Relaxed structures: RbAgC2

In RbAgC2, every Ag atom was replaced by Cu or Au. Each began in the structure of RbAgC2, and the atoms and the lattice relaxed within its symmetry.

RbAgC2 (P4/mmm), relaxed in HSE06 (VASP):
{"group": "P4/mmm", "cell": {"a": 4.556, "c": 5.316}, "sites": [["Ag", "1d", 0.5, 0.5, 0.5], ["C", "2h", 0.5, 0.5, 0.1165], ["Rb", "1a", 0, 0, 0]]}

RbAgC2 (P4/mmm), relaxed in PBEsol (Quantum ESPRESSO):
{"group": "P4/mmm", "cell": {"a": 4.457, "c": 5.264}, "sites": [["Ag", "1d", 0.5, 0.5, 0.5], ["C", "2h", 0.5, 0.5, 0.1187], ["Rb", "1a", 0, 0, 0]]}

RbAgC2 (P4/mmm), relaxed in LDA (GPAW):
{"group": "P4/mmm", "cell": {"a": 4.34, "c": 5.196}, "sites": [["Ag", "1d", 0.5, 0.5, 0.5], ["C", "2h", 0.5, 0.5, 0.1194], ["Rb", "1a", 0, 0, 0]]}

RbAgC2 (P4/mmm), relaxed in SOGGA11 (VASP) (doubtful: it relaxed to a cell whose proportions differ from the given one's by over 8%):
{"group": "P4/mmm", "cell": {"a": 5.005, "c": 5.368}, "sites": [["Ag", "1d", 0.5, 0.5, 0.5], ["C", "2h", 0.5, 0.5, 0.1155], ["Rb", "1a", 0, 0, 0]]}

RbAgC2 (P4/mmm), relaxed in rSCAN (GPAW):
{"group": "P4/mmm", "cell": {"a": 4.495, "c": 5.282}, "sites": [["Ag", "1d", 0.5, 0.5, 0.5], ["C", "2h", 0.5, 0.5, 0.1173], ["Rb", "1a", 0, 0, 0]]}

RbAgC2 (P4/mmm), relaxed in CAM-B3LYP (VASP):
{"group": "P4/mmm", "cell": {"a": 4.577, "c": 5.331}, "sites": [["Ag", "1d", 0.5, 0.5, 0.5], ["C", "2h", 0.5, 0.5, 0.1151], ["Rb", "1a", 0, 0, 0]]}

RbCuC2 (P4/mmm), relaxed in LDA (GPAW):
{"group": "P4/mmm", "cell": {"a": 4.345, "c": 4.868}, "sites": [["C", "2h", 0.5, 0.5, 0.128], ["Cu", "1d", 0.5, 0.5, 0.5], ["Rb", "1a", 0, 0, 0]]}

RbCuC2 (P4/mmm), relaxed in SOGGA11 (VASP) (doubtful: it relaxed to a cell whose proportions differ from the given one's by over 8%):
{"group": "P4/mmm", "cell": {"a": 4.99, "c": 5.006}, "sites": [["C", "2h", 0.5, 0.5, 0.1244], ["Cu", "1d", 0.5, 0.5, 0.5], ["Rb", "1a", 0, 0, 0]]}

RbCuC2 (P4/mmm), relaxed in rSCAN (GPAW):
{"group": "P4/mmm", "cell": {"a": 4.5, "c": 4.917}, "sites": [["C", "2h", 0.5, 0.5, 0.1266], ["Cu", "1d", 0.5, 0.5, 0.5], ["Rb", "1a", 0, 0, 0]]}

RbAuC2 (P4/mmm), relaxed in HSE06 (VASP):
{"group": "P4/mmm", "cell": {"a": 4.556, "c": 5.209}, "sites": [["Au", "1d", 0.5, 0.5, 0.5], ["C", "2h", 0.5, 0.5, 0.1186], ["Rb", "1a", 0, 0, 0]]}

RbAuC2 (P4/mmm), relaxed in PBEsol (Quantum ESPRESSO):
{"group": "P4/mmm", "cell": {"a": 4.455, "c": 5.186}, "sites": [["Au", "1d", 0.5, 0.5, 0.5], ["C", "2h", 0.5, 0.5, 0.1205], ["Rb", "1a", 0, 0, 0]]}

RbAuC2 (P4/mmm), relaxed in LDA (GPAW):
{"group": "P4/mmm", "cell": {"a": 4.33, "c": 5.172}, "sites": [["Au", "1d", 0.5, 0.5, 0.5], ["C", "2h", 0.5, 0.5, 0.1198], ["Rb", "1a", 0, 0, 0]]}

RbAuC2 (P4/mmm), relaxed in SOGGA11 (VASP) (doubtful: it relaxed to a cell whose proportions differ from the given one's by over 8%):
{"group": "P4/mmm", "cell": {"a": 5.011, "c": 5.267}, "sites": [["Au", "1d", 0.5, 0.5, 0.5], ["C", "2h", 0.5, 0.5, 0.1175], ["Rb", "1a", 0, 0, 0]]}

RbAuC2 (P4/mmm), relaxed in rSCAN (GPAW):
{"group": "P4/mmm", "cell": {"a": 4.488, "c": 5.224}, "sites": [["Au", "1d", 0.5, 0.5, 0.5], ["C", "2h", 0.5, 0.5, 0.1184], ["Rb", "1a", 0, 0, 0]]}

RbAuC2 (P4/mmm), relaxed in CAM-B3LYP (VASP):
{"group": "P4/mmm", "cell": {"a": 4.57, "c": 5.225}, "sites": [["Au", "1d", 0.5, 0.5, 0.5], ["C", "2h", 0.5, 0.5, 0.1172], ["Rb", "1a", 0, 0, 0]]}
